Relaxed structures: SnSi3C4

In SnSi3C4, every Si atom was replaced by Ge or Pb. Each began in the structure of SnSi3C4, and the atoms and the lattice relaxed within its symmetry.

SnGe3C4 (P3m1), relaxed in PBEsol (VASP):
{"group": "P3m1", "cell": {"a": 3.308, "c": 10.866}, "sites": [["C", "1a", 0, 0, 0.7368], ["C", "1b", "1/3", "2/3", 0.0159], ["C", "1b", "1/3", "2/3", 0.4966], ["C", "1c", "2/3", "1/3", 0.2541], ["Ge", "1b", "1/3", "2/3", 0.195], ["Ge", "1b", "1/3", "2/3", 0.6784], ["Ge", "1c", "2/3", "1/3", 0.4369], ["Sn", "1a", 0, 0, 0.9383]]}

SnGe3C4 (P3m1), held on the lattice of SnSi3C4, relaxed in PBEsol (VASP):
{"group": "P3m1", "cell": {"a": 3.199, "c": 10.535}, "sites": [["C", "1a", 0, 0, 0.7363], ["C", "1b", "1/3", "2/3", 0.0168], ["C", "1b", "1/3", "2/3", 0.4964], ["C", "1c", "2/3", "1/3", 0.2545], ["Ge", "1b", "1/3", "2/3", 0.1958], ["Ge", "1b", "1/3", "2/3", 0.6783], ["Ge", "1c", "2/3", "1/3", 0.4372], ["Sn", "1a", 0, 0, 0.9368]]}
